Computed properties of Ti4Nb2Ni9 (Cm)

This crystal was built from Ti2Ni3 (C2/m) by replacing 33.3% of the Ti by Nb in an ordered pattern.

How was it computed?
r2SCAN: meta-GGA DFT (our DFT code), gave the structure
PBEsol: plane-wave DFT (our DFT code), relaxed for itself

Computing times, on virtual CPUs of a shared AMD EPYC server
Method | k-points | One run
r2SCAN (our DFT code) | 6×6×6 | 2 min on 2 CPUs
r2SCAN (VASP) | 6×6×6 | not given
PBEsol (our DFT code) | 6×6×6 | 1.9 min on 1 CPU
r2SCAN+rVV10 (our DFT code) | 6×6×6 | 72 s on 2 CPUs
One run is the wall time to compute the 15-atom cell from scratch, at fixed geometry with those k-points, plus any analysis of its bands, orbitals and charges, which differs between methods.

The properties listed below are for a state with no moment on Ni. The density of states is a broadened average over interpolated bands, and can be 20% or more from the value at the Fermi level itself.

Where are the atoms?
The crystal is monoclinic (Cm). Its primitive cell in extended XYZ format, in Å:
15
Lattice="-4.0589 0 4.2828 4.2328 0 4.2293 4.1459 5.4487 -0.0267" pbc="T T T"
Nb 2.731 5.447 5.113
Nb 2.731 1.818 5.113
Ti 2.69 3.632 0.849
Ti 5.687 5.439 3.345
Ti 1.555 3.632 3.339
Ti 1.628 1.826 7.627
Ni 0.101 5.434 4.257
Ni 4.265 3.632 4.226
Ni 0.101 1.831 4.257
Ni -0.786 0.002 2.547
Ni 3.445 3.632 6.792
Ni 3.36 1.814 2.52
Ni 5.123 5.44 5.939
Ni 0.947 3.632 5.99
Ni 0.891 1.825 1.71

What does the calculation predict?
Formation energy (eV/atom): r2SCAN gives −0.261, PBEsol gives −0.302
Volume per atom (Å³): r2SCAN gives 12.82, PBEsol gives 12.61
Density of states within 0.4 eV of E_F (states/eV per atom): r2SCAN gives 0.86, PBEsol gives 0.92

It has no band gap in r2SCAN, and the states at the Fermi level are mainly Ti d and Ni d. The hybrid HSE06 in our DFT code has no result, as it relaxes the crystal to another structure. The hybrid HSE12 in our DFT code has no result, as it relaxes the crystal to another structure.

What is known of its stability?
At 0 K, the machine-learned potential PET-OMat-S finds no imaginary vibration at the zone centre. Its r2SCAN energy of mixing from Ti2Ni3 and Nb2Ni3 in the C2/m structure is +4 meV/atom.